Relaxed structures from a DFT study of Al on Pb's site in Pb2ZrTiO6 (R3m)

They can include metastable forms and reference structures, such as a clean host or a free molecule. Learned potentials proposed many of the starting structures, and made any amorphous part.

A periodic cell (AlO36Pb11Ti6Zr6, net moment 1 μB), relaxed in DD-RSH-CAM:
60
Lattice="5.7339 -6.621 -4.7477 -2.867 8.2762 -4.7477 5.7339 6.621 4.7477" pbc="T T T"
Al 2.863 1.658 -8.752
O 4.147 2.39 -7.719
Ti 2.861 1.652 -6.08
O 5.729 -1.658 -5.358
O 7.114 5.719 -5.357
O 4.28 0.822 -5.304
O 2.858 3.274 -5.279
O 1.437 5.802 -5.347
O 4.302 5.778 -5.345
Pb 2.899 -1.701 -4.738
Pb 5.771 3.397 -4.744
Pb 2.879 8.277 -4.742
Zr 5.75 0.027 -3.866
Zr 2.872 4.969 -3.88
Zr 8.6 4.997 -3.916
O 8.598 6.788 -2.973
O 7.304 9 -2.967
O 7.208 -0.95 -2.894
O 4.242 -0.919 -2.911
O 5.738 1.756 -2.871
O 1.314 4.145 -2.903
O 4.397 4.114 -2.884
O 7.098 4.102 -2.896
O 2.868 6.719 -2.888
O 1.498 9.043 -2.887
O 4.231 9.054 -2.885
Pb 5.779 -3.151 -2.436
Pb 2.856 1.628 -2.371
Pb 8.635 1.743 -2.405
Pb 0.089 6.555 -2.396
Pb 5.668 6.59 -2.361
Ti 2.861 -1.656 -1.497
Ti 8.625 -1.624 -1.49
Ti 0.011 3.288 -1.49
Ti 5.731 3.308 -1.491
Ti 2.874 8.283 -1.489
O 2.933 -0.011 -0.63
O 8.523 -0.012 -0.613
O 1.456 2.542 -0.616
O 4.307 2.484 -0.588
O 7.16 2.499 -0.589
O 10.001 2.543 -0.613
O 5.714 4.958 -0.582
O 1.446 7.435 -0.591
O 4.29 7.45 -0.58
O 2.856 9.914 -0.588
O 4.347 12.339 -0.612
O 7.172 7.434 -0.549
Pb 2.853 4.917 0.005
Pb 5.701 9.975 0.006
Zr 8.613 1.637 0.849
Zr 2.862 1.627 0.859
Zr 5.724 6.613 0.943
O 2.832 3.363 1.833
O 8.616 3.378 1.833
O 4.35 10.719 1.831
O 4.192 5.701 1.861
O 7.256 5.708 1.855
O 5.725 8.396 1.853
Pb 5.751 3.345 2.331

A periodic cell (AlO36Pb11Ti6Zr6, charge -1), relaxed in DD-RSH-CAM:
60
Lattice="5.7339 -6.621 -4.7477 -2.867 8.2762 -4.7477 5.7339 6.621 4.7477" pbc="T T T"
Al 2.906 1.659 -8.777
O 4.167 2.338 -7.411
Ti 2.916 1.621 -6.082
O 5.723 -1.684 -5.418
O 7.091 5.612 -5.42
O 1.498 5.738 -5.408
O 4.34 5.679 -5.379
O 4.216 0.715 -5.191
O 2.754 3.173 -5.16
Pb 5.812 3.44 -4.854
Pb 3.044 -1.703 -4.801
Pb 0.047 3.326 -4.829
Zr 2.919 4.965 -3.956
Zr 8.635 5.007 -4.028
Zr 5.865 0.004 -3.933
O 4.386 -1.031 -2.97
O 7.081 4.094 -2.952
O 1.257 4.185 -2.968
O 8.55 6.737 -2.98
O 7.292 8.96 -2.955
O 1.465 9.078 -3.017
O 7.262 -1.045 -2.918
O 5.72 1.69 -2.882
O 4.35 4.033 -2.907
O 2.766 6.697 -2.919
O 4.244 9.007 -2.893
Pb 5.68 -3.093 -2.521
Pb 3.181 1.711 -2.532
Pb 8.85 1.813 -2.503
Pb 0.218 6.48 -2.479
Pb 5.836 6.582 -2.368
Ti 2.818 -1.735 -1.56
Ti 0.072 3.273 -1.561
Ti 8.623 -1.598 -1.536
Ti 5.841 3.289 -1.534
Ti 2.955 8.209 -1.535
O 3.132 -0.076 -0.674
O 1.537 2.616 -0.69
O 1.431 7.404 -0.655
O 8.601 -0.078 -0.607
O 4.387 2.452 -0.648
O 7.215 2.48 -0.611
O 10.045 2.53 -0.646
O 5.728 4.921 -0.592
O 7.117 7.344 -0.58
O 4.279 7.418 -0.592
O 2.791 9.86 -0.649
O 4.463 12.302 -0.542
Pb 5.578 0.025 -0.092
Pb 2.986 4.764 -0.06
Zr 2.599 1.433 0.712
Zr 8.612 1.595 0.825
Zr 5.82 6.54 0.958
O 2.945 3.225 1.693
O 8.722 3.329 1.827
O 4.224 5.649 1.83
O 7.376 5.691 1.845
O 5.699 8.358 1.812
O 4.278 10.616 1.778
Pb 5.331 3.015 2.094

A periodic cell (AlO36Pb11Ti6Zr6, net moment 1 μB), relaxed in DD-RSH-CAM:
60
Lattice="5.7339 -6.621 -4.7477 -2.867 8.2762 -4.7477 5.7339 6.621 4.7477" pbc="T T T"
O 4.174 2.333 -7.778
Ti 2.878 1.668 -6.261
O 5.835 -1.621 -5.394
O 2.984 3.29 -5.372
O 4.323 0.875 -5.343
O 1.415 5.715 -5.315
O 7.044 5.726 -5.279
O 4.248 5.846 -5.345
Pb 5.653 3.259 -4.76
Pb 0.025 3.371 -4.73
Al -1.678 7.582 -4.183
Zr 5.645 0.008 -3.915
Zr 8.54 4.888 -3.862
Zr 2.918 4.989 -3.916
O 8.697 6.77 -3.008
O 4.216 -0.92 -2.943
O 7.212 -0.848 -2.932
O 5.819 1.737 -2.916
O 4.386 4.018 -2.896
O 1.388 4.098 -2.929
O 4.24 8.942 -2.937
O 1.537 9.097 -2.855
O 7.091 4.068 -2.807
O 2.797 6.677 -2.849
O 7.124 8.993 -2.712
Pb 5.845 -3.216 -2.429
Pb 8.327 1.604 -2.427
Pb 2.654 1.741 -2.394
Pb 0.377 6.49 -2.368
Pb 5.786 6.862 -2.44
Ti 2.914 -1.691 -1.57
Ti 8.666 -1.658 -1.469
Ti -0.062 3.264 -1.488
Ti 5.682 3.352 -1.485
Ti 2.912 8.359 -1.526
O 8.486 -0.004 -0.59
O 4.272 2.423 -0.581
O 7.085 2.406 -0.589
O 1.451 2.624 -0.6
O 7.247 7.365 -0.586
O 1.51 7.469 -0.6
O 4.352 7.497 -0.597
O 2.969 9.97 -0.593
O 10.037 2.557 -0.523
O 5.715 4.893 -0.508
O 2.525 0.007 -0.423
O 4.106 12.694 -0.438
Pb 5.882 0.082 -0.046
Pb 2.732 4.967 -0.008
Pb 8.483 4.997 -0.026
Zr 8.73 1.633 0.858
Zr 2.936 1.702 0.876
Zr 5.658 6.635 0.883
O 8.414 3.343 1.848
O 7.189 5.711 1.806
O 4.394 10.704 1.839
O 2.726 3.406 1.893
O 4.214 5.695 1.911
O 5.825 8.385 1.881
Pb 5.871 3.501 2.289
